Relaxed structures from a DFT study of interstitial P in Ge (Fd-3m)

They can include metastable forms and reference structures, such as a clean host or a free molecule. Learned potentials proposed many of the starting structures, and made any amorphous part.

A periodic cell (Ge54P, charge -2, net moment 1 μB), relaxed in DD-RSH-CAM:
55
Lattice="8.5147 -8.5147 0 8.5147 0 8.5147 0 -8.5147 8.5147" pbc="T T T"
Ge 4.913 -3.526 2.034
Ge 2.127 -0.724 2.073
Ge 7.832 -6.291 2.202
Ge 9.197 -10.621 3.522
Ge 6.355 -7.789 3.529
Ge 3.529 -4.941 3.507
Ge 4.937 -6.36 4.945
Ge 10.653 -6.294 4.936
Ge 2.108 -3.526 4.932
Ge 7.813 -3.438 4.937
Ge 4.948 -0.586 4.945
Ge 7.772 -9.211 4.955
Ge 6.324 -10.66 6.342
Ge 3.495 -7.811 6.334
Ge 9.228 -7.76 6.333
Ge 6.393 -4.916 6.326
Ge 9.171 -13.478 6.364
Ge 12.063 -10.589 6.357
Ge 10.623 -3.524 7.581
Ge 7.772 -12.045 7.78
Ge 4.931 -9.211 7.764
Ge 10.63 -9.188 7.776
Ge 2.099 -6.373 7.767
Ge 7.796 -6.349 7.756
Ge 4.968 -3.508 7.759
Ge 15.876 -8.745 8.168
Ge 14.099 -6.987 8.232
Ge 3.474 -10.672 9.124
Ge 9.25 -4.89 9.125
Ge 12.038 -13.44 9.183
Ge 9.195 -10.609 9.206
Ge 6.37 -7.781 9.172
Ge 9.237 -16.235 9.306
Ge 6.394 -13.464 9.258
Ge 14.843 -10.641 9.284
Ge 12.06 -7.826 9.257
Ge 10.64 -6.324 10.536
Ge 10.616 -12.035 10.624
Ge 7.779 -9.187 10.62
Ge 4.944 -6.358 10.582
Ge 7.811 -3.549 10.59
Ge 13.379 -9.281 10.719
Ge 12 -16.274 12.002
Ge 14.863 -13.43 12.018
Ge 6.302 -10.642 11.994
Ge 9.26 -7.727 11.985
Ge 9.208 -13.413 12.113
Ge 12 -10.657 12.134
Ge 7.723 -6.379 13.441
Ge 13.373 -12.119 13.489
Ge 10.541 -9.246 13.463
Ge 7.32 -8.733 14.269
P 13.795 -15.239 14.524
Ge 12.137 -13.628 15.028
Ge 9.055 -10.496 15.023

A periodic cell (Ge54P, charge +1), relaxed in HSE06:
55
Lattice="8.5147 -8.5147 0 8.5147 0 8.5147 0 -8.5147 8.5147" pbc="T T T"
Ge 7.792 -6.419 2.103
Ge 4.962 -3.551 2.131
Ge 2.151 -0.695 2.133
Ge 9.25 -10.64 3.551
Ge 6.417 -7.776 3.629
Ge 3.549 -4.966 3.563
Ge 10.672 -6.35 4.942
Ge 7.871 -9.203 4.975
Ge 4.98 -6.349 4.986
Ge 2.133 -3.55 4.97
Ge 7.776 -3.54 4.972
Ge 4.965 -0.703 4.977
Ge 9.25 -13.493 6.401
Ge 12.062 -10.644 6.392
Ge 3.604 -7.756 6.442
Ge 9.257 -7.753 6.395
Ge 6.392 -4.951 6.432
Ge 6.461 -10.531 6.462
Ge 7.741 -12.11 7.745
Ge 10.606 -9.257 7.782
Ge 7.823 -6.372 7.82
Ge 13.469 -6.432 7.833
Ge 2.187 -6.333 7.84
Ge 4.973 -3.517 7.816
Ge 10.681 -3.538 7.799
Ge 7.867 -0.686 7.778
Ge 4.979 -9.193 7.854
Ge 9.033 -10.613 9.099
Ge 9.269 -16.304 9.224
Ge 6.363 -13.495 9.237
Ge 3.558 -10.635 9.243
Ge 15.005 -10.634 9.161
Ge 9.275 -4.97 9.225
Ge 12.073 -13.394 9.293
Ge 11.997 -7.872 9.258
Ge 6.372 -7.741 9.26
Ge 10.324 -12.101 10.44
Ge 7.75 -9.214 10.637
Ge 13.626 -9.204 10.647
Ge 7.857 -3.556 10.633
Ge 10.648 -6.399 10.665
Ge 4.977 -6.325 10.693
P 13.36 -11.45 11.539
Ge 11.389 -10.463 11.819
Ge 12.083 -16.304 12.073
Ge 15.071 -13.582 12.113
Ge 9.155 -13.501 12.086
Ge 6.364 -10.64 12.077
Ge 9.219 -7.838 12.058
Ge 7.894 -6.48 13.524
Ge 10.582 -9.1 13.602
Ge 13.811 -12.144 13.663
Ge 14.905 -16.335 14.926
Ge 12.095 -13.465 14.901
Ge 9.227 -10.677 14.911

A periodic cell (Ge54P, charge +1), relaxed in DD-RSH-CAM:
55
Lattice="8.5147 -8.5147 0 8.5147 0 8.5147 0 -8.5147 8.5147" pbc="T T T"
Ge 7.791 -6.422 2.102
Ge 4.961 -3.552 2.131
Ge 2.151 -0.696 2.133
Ge 9.248 -10.641 3.55
Ge 6.413 -7.777 3.63
Ge 3.547 -4.965 3.564
Ge 10.674 -6.347 4.941
Ge 7.873 -9.2 4.972
Ge 4.981 -6.346 4.988
Ge 2.131 -3.549 4.969
Ge 7.777 -3.539 4.972
Ge 4.965 -0.704 4.978
Ge 9.25 -13.493 6.401
Ge 12.061 -10.645 6.392
Ge 9.26 -7.751 6.394
Ge 3.608 -7.749 6.448
Ge 6.394 -4.95 6.434
Ge 6.457 -10.523 6.458
Ge 7.73 -12.115 7.738
Ge 10.603 -9.259 7.781
Ge 7.823 -6.373 7.821
Ge 13.461 -6.433 7.834
Ge 2.191 -6.326 7.844
Ge 4.973 -3.516 7.816
Ge 10.68 -3.537 7.799
Ge 7.869 -0.681 7.776
Ge 4.979 -9.191 7.859
Ge 9.025 -10.614 9.093
Ge 9.272 -16.302 9.223
Ge 6.358 -13.499 9.237
Ge 3.557 -10.635 9.243
Ge 15.006 -10.632 9.16
Ge 9.276 -4.972 9.225
Ge 12.076 -13.388 9.301
Ge 11.993 -7.877 9.261
Ge 6.373 -7.739 9.264
Ge 10.32 -12.103 10.439
Ge 7.751 -9.214 10.639
Ge 7.856 -3.557 10.63
Ge 13.619 -9.208 10.652
Ge 10.648 -6.401 10.667
Ge 4.978 -6.325 10.696
P 13.372 -11.466 11.516
Ge 11.399 -10.461 11.814
Ge 12.082 -16.305 12.074
Ge 15.074 -13.584 12.114
Ge 9.153 -13.504 12.087
Ge 6.364 -10.64 12.078
Ge 9.226 -7.846 12.061
Ge 7.898 -6.486 13.527
Ge 10.596 -9.104 13.609
Ge 13.803 -12.136 13.656
Ge 14.901 -16.332 14.928
Ge 12.095 -13.46 14.899
Ge 9.227 -10.677 14.91

A periodic cell (Ge54P, charge +1), relaxed in r2SCAN:
55
Lattice="8.5147 -8.5147 0 8.5147 0 8.5147 0 -8.5147 8.5147" pbc="T T T"
Ge 7.792 -6.418 2.103
Ge 4.962 -3.552 2.131
Ge 2.149 -0.693 2.135
Ge 9.253 -10.642 3.551
Ge 6.412 -7.774 3.626
Ge 3.546 -4.964 3.561
Ge 10.669 -6.353 4.941
Ge 7.868 -9.204 4.97
Ge 4.977 -6.347 4.987
Ge 2.132 -3.552 4.972
Ge 7.774 -3.541 4.973
Ge 4.963 -0.703 4.979
Ge 9.25 -13.496 6.402
Ge 12.062 -10.646 6.391
Ge 3.6 -7.757 6.441
Ge 9.254 -7.757 6.394
Ge 6.389 -4.951 6.433
Ge 6.466 -10.533 6.466
Ge 7.747 -12.109 7.752
Ge 10.609 -9.256 7.782
Ge 7.821 -6.373 7.819
Ge 13.466 -6.429 7.828
Ge 2.188 -6.332 7.843
Ge 4.971 -3.516 7.818
Ge 10.68 -3.536 7.802
Ge 7.864 -0.683 7.778
Ge 4.977 -9.194 7.854
Ge 9.035 -10.608 9.104
Ge 9.269 -16.304 9.222
Ge 6.361 -13.497 9.234
Ge 3.557 -10.634 9.246
Ge 15.007 -10.635 9.159
Ge 9.274 -4.97 9.223
Ge 12.074 -13.395 9.296
Ge 11.996 -7.864 9.252
Ge 6.37 -7.742 9.257
Ge 10.326 -12.099 10.445
Ge 7.746 -9.211 10.64
Ge 13.618 -9.204 10.648
Ge 7.864 -3.555 10.631
Ge 10.647 -6.397 10.664
Ge 4.978 -6.329 10.693
P 13.38 -11.454 11.543
Ge 11.402 -10.463 11.814
Ge 12.083 -16.304 12.073
Ge 15.073 -13.583 12.109
Ge 9.154 -13.5 12.085
Ge 6.362 -10.639 12.078
Ge 9.221 -7.838 12.06
Ge 7.895 -6.48 13.523
Ge 10.586 -9.11 13.598
Ge 13.813 -12.146 13.672
Ge 14.905 -16.332 14.923
Ge 12.089 -13.463 14.898
Ge 9.224 -10.677 14.912

A periodic cell (Ge54P, atomic moments summing to 0.5 μB), relaxed in r2SCAN:
55
Lattice="8.5147 -8.5147 0 8.5147 0 8.5147 0 -8.5147 8.5147" pbc="T T T"
Ge 7.83 -6.371 2.097
Ge 4.995 -3.545 2.122
Ge 2.152 -0.71 2.128
Ge 9.25 -10.647 3.553
Ge 6.399 -7.773 3.551
Ge 3.576 -4.962 3.55
Ge 7.819 -9.215 4.936
Ge 10.664 -6.382 4.94
Ge 4.992 -6.366 4.975
Ge 2.156 -3.548 4.964
Ge 7.817 -3.548 4.975
Ge 4.997 -0.711 4.962
Ge 9.269 -13.5 6.388
Ge 6.417 -10.6 6.391
Ge 12.087 -10.638 6.385
Ge 3.606 -7.761 6.445
Ge 9.235 -7.792 6.37
Ge 6.402 -4.955 6.417
Ge 7.802 -12.065 7.728
Ge 13.525 -6.348 7.735
Ge 4.999 -9.217 7.823
Ge 10.66 -9.208 7.772
Ge 2.177 -6.355 7.838
Ge 7.826 -6.387 7.808
Ge 10.657 -3.556 7.828
Ge 4.977 -3.536 7.817
Ge 7.794 -0.729 7.85
Ge 9.157 -10.635 9.113
Ge 12.083 -7.689 9.104
Ge 9.255 -16.319 9.224
Ge 6.408 -13.461 9.201
Ge 3.573 -10.642 9.232
Ge 6.424 -7.812 9.25
Ge 12.101 -13.461 9.274
Ge 14.886 -10.653 9.286
Ge 9.24 -4.977 9.254
Ge 10.519 -12.046 10.522
Ge 13.496 -9.034 10.508
Ge 7.847 -9.238 10.634
Ge 10.679 -6.39 10.637
Ge 5.023 -6.386 10.667
Ge 7.821 -3.57 10.676
Ge 11.58 -10.092 11.65
P 13.107 -11.772 11.651
Ge 12.096 -16.32 12.063
Ge 15.094 -13.652 12.13
Ge 9.237 -13.461 12.068
Ge 6.417 -10.641 12.064
Ge 9.34 -7.893 12.07
Ge 7.972 -6.517 13.483
Ge 10.658 -9.205 13.642
Ge 13.758 -12.328 13.694
Ge 14.95 -16.335 14.901
Ge 12.045 -13.497 14.919
Ge 9.209 -10.668 14.96
